Relaxed structures: UHg2

Films of UHg2 with (10-10) faces were cut to different thicknesses. Each has the bulk's composition, and bare surfaces. The in-plane lattice was held at the bulk's, and all atoms relaxed.

UHg2 (P6/mmm), spin-polarized, relaxed in LDA (our DFT code):
{"group": "P6/mmm", "cell": {"a": 5.019, "c": 2.916}, "sites": [["Hg", "2d", "1/3", "2/3", 0.5], ["U", "1a", 0, 0, 0]]}

UHg2 (P6/mmm), spin-polarized, relaxed in r2SCAN (VASP):
{"group": "P6/mmm", "cell": {"a": 5.151, "c": 3.029}, "sites": [["Hg", "2d", "1/3", "2/3", 0.5], ["U", "1a", 0, 0, 0]]}

The (10-10) surface of UHg2 (P6/mmm), 4.4 Å film, spin-polarized, relaxed in PBEsol (our DFT code):
3
Lattice="5.0683 0 0 0 2.9497 0 0 0 15.9262" pbc="T T F"
Hg 0 1.475 6.472
U 2.534 0 7.963
Hg 0 1.475 9.455

The (10-10) surface of UHg2 (P6/mmm), 4.4 Å film, spin-polarized, relaxed in LDA (our DFT code):
3
Lattice="5.0181 0 0 0 2.9168 0 0 0 15.9262" pbc="T T F"
Hg 0 1.458 6.503
U 2.509 0 7.963
Hg 0 1.458 9.423

The (10-10) surface of UHg2 (P6/mmm), 4.4 Å film, spin-polarized, relaxed in r2SCAN (VASP):
3
Lattice="5.1515 0 0 0 3.0286 0 0 0 15.9262" pbc="T T F"
Hg 0 1.514 6.434
U 2.576 0 7.963
Hg 0 1.514 9.492

The (10-10) surface of UHg2 (P6/mmm), 8.8 Å film, spin-polarized, relaxed in LDA (our DFT code):
6
Lattice="5.0181 0 0 0 2.9168 0 0 0 20.3155" pbc="T T F"
Hg 0 1.458 6.461
U 2.509 0 7.968
Hg 0 1.458 9.423
Hg 2.509 1.458 10.893
U 0 0 12.347
Hg 2.509 1.458 13.854

The (10-10) surface of UHg2 (P6/mmm), 8.8 Å film, spin-polarized, relaxed in r2SCAN (VASP):
6
Lattice="5.1515 0 0 0 3.0286 0 0 0 20.3155" pbc="T T F"
Hg 0 1.514 6.259
U 2.576 0 7.885
Hg 0 1.514 9.381
Hg 2.576 1.514 10.934
U 0 0 12.43
Hg 2.576 1.514 14.056

The (10-10) surface of UHg2 (P6/mmm), 13.2 Å film, spin-polarized, relaxed in PBEsol (our DFT code):
9
Lattice="5.0683 0 0 0 2.9497 0 0 0 24.7049" pbc="T T F"
Hg 0 1.475 6.372
U 2.534 0 7.957
Hg 0 1.475 9.392
Hg 2.534 1.475 10.882
U 0 0 12.352
Hg 2.534 1.475 13.822
Hg 0 1.475 15.313
U 2.534 0 16.748
Hg 0 1.475 18.333

The (10-10) surface of UHg2 (P6/mmm), 13.2 Å film, spin-polarized, relaxed in LDA (our DFT code):
9
Lattice="5.0181 0 0 0 2.9168 0 0 0 24.7049" pbc="T T F"
Hg 0 1.458 6.469
U 2.509 0 7.995
Hg 0 1.458 9.433
Hg 2.509 1.458 10.896
U 0 0 12.352
Hg 2.509 1.458 13.809
Hg 0 1.458 15.272
U 2.509 0 16.71
Hg 0 1.458 18.236

The (10-10) surface of UHg2 (P6/mmm), 13.2 Å film, spin-polarized, relaxed in r2SCAN (VASP):
9
Lattice="5.1515 0 0 0 3.0286 0 0 0 24.7049" pbc="T T F"
Hg 0 1.514 6.191
U 2.576 0 7.864
Hg 0 1.514 9.322
Hg 2.576 1.514 10.853
U 0 0 12.352
Hg 2.576 1.514 13.852
Hg 0 1.514 15.383
U 2.576 0 16.841
Hg 0 1.514 18.514

The (10-10) surface of UHg2 (P6/mmm), 17.6 Å film, spin-polarized, relaxed in PBEsol (our DFT code):
12
Lattice="5.0683 0 0 0 2.9497 0 0 0 29.0942" pbc="T T F"
Hg 0 1.475 6.365
U 2.534 0 7.95
Hg 0 1.475 9.388
Hg 2.534 1.475 10.878
U 0 0 12.354
Hg 2.534 1.475 13.813
Hg 0 1.475 15.281
U 2.534 0 16.74
Hg 0 1.475 18.216
Hg 2.534 1.475 19.706
U 0 0 21.144
Hg 2.534 1.475 22.729

The (10-10) surface of UHg2 (P6/mmm), 17.6 Å film, spin-polarized, relaxed in LDA (our DFT code):
12
Lattice="5.0181 0 0 0 2.9168 0 0 0 29.0942" pbc="T T F"
Hg 0 1.458 6.489
U 2.509 0 8.009
Hg 0 1.458 9.451
Hg 2.509 1.458 10.911
U 0 0 12.375
Hg 2.509 1.458 13.819
Hg 0 1.458 15.275
U 2.509 0 16.719
Hg 0 1.458 18.183
Hg 2.509 1.458 19.643
U 0 0 21.086
Hg 2.509 1.458 22.605

The (10-10) surface of UHg2 (P6/mmm), 17.6 Å film, spin-polarized, relaxed in r2SCAN (VASP):
12
Lattice="5.1515 0 0 0 3.0286 0 0 0 29.0942" pbc="T T F"
Hg 0 1.514 6.141
U 2.576 0 7.817
Hg 0 1.514 9.277
Hg 2.576 1.514 10.805
U 0 0 12.321
Hg 2.576 1.514 13.797
Hg 0 1.514 15.297
U 2.576 0 16.774
Hg 0 1.514 18.29
Hg 2.576 1.514 19.818
U 0 0 21.277
Hg 2.576 1.514 22.953
